Relaxed structures: ScAl3C3

In ScAl3C3, every Sc atom was replaced by Y or La. Each began in the structure of ScAl3C3, and the atoms and the lattice relaxed within its symmetry.

ScAl3C3 (P63/mmc), relaxed in r2SCAN (VASP):
{"group": "P6_3/mmc", "cell": {"a": 3.346, "c": 16.721}, "sites": [["Al", "2d", "1/3", "2/3", 0.75], ["Al", "4f", "1/3", "2/3", 0.1297], ["C", "2c", "1/3", "2/3", 0.25], ["C", "4f", "1/3", "2/3", 0.5873], ["Sc", "2a", 0, 0, 0]]}

YAl3C3 (P63/mmc), relaxed in r2SCAN (VASP):
{"group": "P6_3/mmc", "cell": {"a": 3.419, "c": 17.263}, "sites": [["Al", "2d", "1/3", "2/3", 0.75], ["Al", "4f", "1/3", "2/3", 0.1343], ["C", "2c", "1/3", "2/3", 0.25], ["C", "4f", "1/3", "2/3", 0.5936], ["Y", "2a", 0, 0, 0]]}

YAl3C3 (P63/mmc), relaxed in PBEsol (VASP):
{"group": "P6_3/mmc", "cell": {"a": 3.415, "c": 17.185}, "sites": [["Al", "2d", "1/3", "2/3", 0.75], ["Al", "4f", "1/3", "2/3", 0.1333], ["C", "2c", "1/3", "2/3", 0.25], ["C", "4f", "1/3", "2/3", 0.5925], ["Y", "2a", 0, 0, 0]]}

LaAl3C3 (P63/mmc), relaxed in r2SCAN (VASP):
{"group": "P6_3/mmc", "cell": {"a": 3.481, "c": 17.931}, "sites": [["Al", "2d", "1/3", "2/3", 0.75], ["Al", "4f", "1/3", "2/3", 0.1389], ["C", "2c", "1/3", "2/3", 0.25], ["C", "4f", "1/3", "2/3", 0.6008], ["La", "2a", 0, 0, 0]]}

YAl3C3 (P63/mmc), held on the lattice of ScAl3C3, relaxed in r2SCAN (VASP):
{"group": "P6_3/mmc", "cell": {"a": 3.346, "c": 16.72}, "sites": [["Al", "2d", "1/3", "2/3", 0.75], ["Al", "4f", "1/3", "2/3", 0.1342], ["C", "2c", "1/3", "2/3", 0.25], ["C", "4f", "1/3", "2/3", 0.5939], ["Y", "2a", 0, 0, 0]]}

YAl3C3 (P63/mmc), held on the lattice of ScAl3C3, relaxed in PBEsol (VASP):
{"group": "P6_3/mmc", "cell": {"a": 3.345, "c": 16.642}, "sites": [["Al", "2d", "1/3", "2/3", 0.75], ["Al", "4f", "1/3", "2/3", 0.1332], ["C", "2c", "1/3", "2/3", 0.25], ["C", "4f", "1/3", "2/3", 0.5928], ["Y", "2a", 0, 0, 0]]}
